Relaxed structures: Sn2GeSiO8

One point defect at a time was put into Sn2GeSiO8: Ge-on-Sn antisite; Cu interstitial. The perfect cell has 24 atoms. Its lattice was held, and the atoms relaxed.

A neutral Ge-on-Sn antisite in Sn2GeSiO8 (C2), 24-atom cell, relaxed in PBEsol (VASP):
24
Lattice="0 7.0272 0 -7.0408 0 0.0236 3.4973 -3.5136 7.6567" pbc="T T T"
O -1.315 3.419 0.236
O -5.034 6.728 0.187
O 0.204 1.59 1.517
O -3.534 4.868 1.489
Sn -5.768 -0.005 1.976
Sn -2.232 3.474 1.964
O -3.28 1.9 2.459
O 0.009 5.642 2.503
O -4.752 0.144 3.628
O -1.43 3.858 3.694
Si -3.461 1.117 3.889
Si -0.097 4.786 3.894
O 1.228 3.847 4.076
O -2.127 0.229 4.24
O -3.677 2.027 5.218
O -0.204 -1.38 5.292
Ge -1.211 -0.006 5.711
Sn 2.211 3.494 5.712
O -0.158 1.365 6.066
O -3.638 -2.049 6.153
O -2.027 -0.176 7.26
O 1.316 3.237 7.427
Ge -3.465 -1.133 7.626
Ge -0.104 2.216 7.617
